Relaxed structures: Ti3TaIn2

Hydrostatic pressure was applied to Ti3TaIn2. The atoms and the lattice relaxed at each pressure.

Ti3TaIn2 (P4/mmm), relaxed in LAK (VASP):
{"group": "P4/mmm", "cell": {"a": 3.366, "c": 10.275}, "sites": [["In", "2h", 0.5, 0.5, 0.1782], ["Ta", "1d", 0.5, 0.5, 0.5], ["Ti", "1a", 0, 0, 0], ["Ti", "2g", 0, 0, 0.3507]]}

Ti3TaIn2 (P4/mmm), relaxed in SCAN+rVV10 (VASP):
{"group": "P4/mmm", "cell": {"a": 3.289, "c": 10.09}, "sites": [["In", "2h", 0.5, 0.5, 0.1787], ["Ta", "1d", 0.5, 0.5, 0.5], ["Ti", "1a", 0, 0, 0], ["Ti", "2g", 0, 0, 0.3534]]}

Ti3TaIn2 (P4/mmm), at 2.5 GPa, relaxed in r2SCAN (our DFT code):
{"group": "P4/mmm", "cell": {"a": 3.294, "c": 10.034}, "sites": [["In", "2h", 0.5, 0.5, 0.1774], ["Ta", "1d", 0.5, 0.5, 0.5], ["Ti", "1a", 0, 0, 0], ["Ti", "2g", 0, 0, 0.3507]]}

Ti3TaIn2 (P4/mmm), at 2.5 GPa, relaxed in PBEsol (our DFT code):
{"group": "P4/mmm", "cell": {"a": 3.267, "c": 9.938}, "sites": [["In", "2h", 0.5, 0.5, 0.177], ["Ta", "1d", 0.5, 0.5, 0.5], ["Ti", "1a", 0, 0, 0], ["Ti", "2g", 0, 0, 0.3509]]}

Ti3TaIn2 (P4/mmm), at 2.5 GPa, relaxed in LAK (VASP):
{"group": "P4/mmm", "cell": {"a": 3.341, "c": 10.215}, "sites": [["In", "2h", 0.5, 0.5, 0.1778], ["Ta", "1d", 0.5, 0.5, 0.5], ["Ti", "1a", 0, 0, 0], ["Ti", "2g", 0, 0, 0.3505]]}

Ti3TaIn2 (P4/mmm), at 2.5 GPa, relaxed in SCAN+rVV10 (VASP):
{"group": "P4/mmm", "cell": {"a": 3.269, "c": 10.019}, "sites": [["In", "2h", 0.5, 0.5, 0.1787], ["Ta", "1d", 0.5, 0.5, 0.5], ["Ti", "1a", 0, 0, 0], ["Ti", "2g", 0, 0, 0.3529]]}

Ti3TaIn2 (P4/mmm), at 2.5 GPa, relaxed in HSE06 (our DFT code):
{"group": "P4/mmm", "cell": {"a": 3.286, "c": 10.057}, "sites": [["In", "2h", 0.5, 0.5, 0.1777], ["Ta", "1d", 0.5, 0.5, 0.5], ["Ti", "1a", 0, 0, 0], ["Ti", "2g", 0, 0, 0.352]]}

Ti3TaIn2 (P4/mmm), at 5 GPa, relaxed in r2SCAN (our DFT code):
{"group": "P4/mmm", "cell": {"a": 3.276, "c": 9.956}, "sites": [["In", "2h", 0.5, 0.5, 0.1769], ["Ta", "1d", 0.5, 0.5, 0.5], ["Ti", "1a", 0, 0, 0], ["Ti", "2g", 0, 0, 0.3498]]}

Ti3TaIn2 (P4/mmm), at 5 GPa, relaxed in PBEsol (our DFT code):
{"group": "P4/mmm", "cell": {"a": 3.25, "c": 9.861}, "sites": [["In", "2h", 0.5, 0.5, 0.1766], ["Ta", "1d", 0.5, 0.5, 0.5], ["Ti", "1a", 0, 0, 0], ["Ti", "2g", 0, 0, 0.3501]]}

Ti3TaIn2 (P4/mmm), at 5 GPa, relaxed in LAK (VASP):
{"group": "P4/mmm", "cell": {"a": 3.322, "c": 10.126}, "sites": [["In", "2h", 0.5, 0.5, 0.1768], ["Ta", "1d", 0.5, 0.5, 0.5], ["Ti", "1a", 0, 0, 0], ["Ti", "2g", 0, 0, 0.3488]]}

Ti3TaIn2 (P4/mmm), at 5 GPa, relaxed in SCAN+rVV10 (VASP):
{"group": "P4/mmm", "cell": {"a": 3.257, "c": 9.886}, "sites": [["In", "2h", 0.5, 0.5, 0.1773], ["Ta", "1d", 0.5, 0.5, 0.5], ["Ti", "1a", 0, 0, 0], ["Ti", "2g", 0, 0, 0.3506]]}

Ti3TaIn2 (P4/mmm), at 5 GPa, relaxed in HSE06 (our DFT code):
{"group": "P4/mmm", "cell": {"a": 3.269, "c": 9.979}, "sites": [["In", "2h", 0.5, 0.5, 0.1772], ["Ta", "1d", 0.5, 0.5, 0.5], ["Ti", "1a", 0, 0, 0], ["Ti", "2g", 0, 0, 0.3511]]}

Ti3TaIn2 (P4/mmm), at 7.5 GPa, relaxed in r2SCAN (our DFT code):
{"group": "P4/mmm", "cell": {"a": 3.259, "c": 9.885}, "sites": [["In", "2h", 0.5, 0.5, 0.1765], ["Ta", "1d", 0.5, 0.5, 0.5], ["Ti", "1a", 0, 0, 0], ["Ti", "2g", 0, 0, 0.3491]]}

Ti3TaIn2 (P4/mmm), at 7.5 GPa, relaxed in PBEsol (our DFT code):
{"group": "P4/mmm", "cell": {"a": 3.233, "c": 9.792}, "sites": [["In", "2h", 0.5, 0.5, 0.1763], ["Ta", "1d", 0.5, 0.5, 0.5], ["Ti", "1a", 0, 0, 0], ["Ti", "2g", 0, 0, 0.3494]]}

Ti3TaIn2 (P4/mmm), at 7.5 GPa, relaxed in LAK (VASP):
{"group": "P4/mmm", "cell": {"a": 3.305, "c": 10.033}, "sites": [["In", "2h", 0.5, 0.5, 0.1756], ["Ta", "1d", 0.5, 0.5, 0.5], ["Ti", "1a", 0, 0, 0], ["Ti", "2g", 0, 0, 0.3472]]}

Ti3TaIn2 (P4/mmm), at 7.5 GPa, relaxed in SCAN+rVV10 (VASP):
{"group": "P4/mmm", "cell": {"a": 3.241, "c": 9.822}, "sites": [["In", "2h", 0.5, 0.5, 0.1772], ["Ta", "1d", 0.5, 0.5, 0.5], ["Ti", "1a", 0, 0, 0], ["Ti", "2g", 0, 0, 0.3503]]}

Ti3TaIn2 (P4/mmm), at 7.5 GPa, relaxed in HSE06 (our DFT code):
{"group": "P4/mmm", "cell": {"a": 3.253, "c": 9.908}, "sites": [["In", "2h", 0.5, 0.5, 0.1768], ["Ta", "1d", 0.5, 0.5, 0.5], ["Ti", "1a", 0, 0, 0], ["Ti", "2g", 0, 0, 0.3504]]}

Ti3TaIn2 (P4/mmm), at 10 GPa, relaxed in r2SCAN (our DFT code):
{"group": "P4/mmm", "cell": {"a": 3.243, "c": 9.82}, "sites": [["In", "2h", 0.5, 0.5, 0.1762], ["Ta", "1d", 0.5, 0.5, 0.5], ["Ti", "1a", 0, 0, 0], ["Ti", "2g", 0, 0, 0.3485]]}

Ti3TaIn2 (P4/mmm), at 10 GPa, relaxed in PBEsol (our DFT code):
{"group": "P4/mmm", "cell": {"a": 3.218, "c": 9.728}, "sites": [["In", "2h", 0.5, 0.5, 0.1759], ["Ta", "1d", 0.5, 0.5, 0.5], ["Ti", "1a", 0, 0, 0], ["Ti", "2g", 0, 0, 0.3488]]}

Ti3TaIn2 (P4/mmm), at 10 GPa, relaxed in LAK (VASP):
{"group": "P4/mmm", "cell": {"a": 3.293, "c": 9.943}, "sites": [["In", "2h", 0.5, 0.5, 0.1752], ["Ta", "1d", 0.5, 0.5, 0.5], ["Ti", "1a", 0, 0, 0], ["Ti", "2g", 0, 0, 0.3463]]}

Ti3TaIn2 (P4/mmm), at 10 GPa, relaxed in SCAN+rVV10 (VASP):
{"group": "P4/mmm", "cell": {"a": 3.227, "c": 9.757}, "sites": [["In", "2h", 0.5, 0.5, 0.1773], ["Ta", "1d", 0.5, 0.5, 0.5], ["Ti", "1a", 0, 0, 0], ["Ti", "2g", 0, 0, 0.3499]]}

Ti3TaIn2 (P4/mmm), at 10 GPa, relaxed in HSE06 (our DFT code):
{"group": "P4/mmm", "cell": {"a": 3.238, "c": 9.844}, "sites": [["In", "2h", 0.5, 0.5, 0.1765], ["Ta", "1d", 0.5, 0.5, 0.5], ["Ti", "1a", 0, 0, 0], ["Ti", "2g", 0, 0, 0.3497]]}
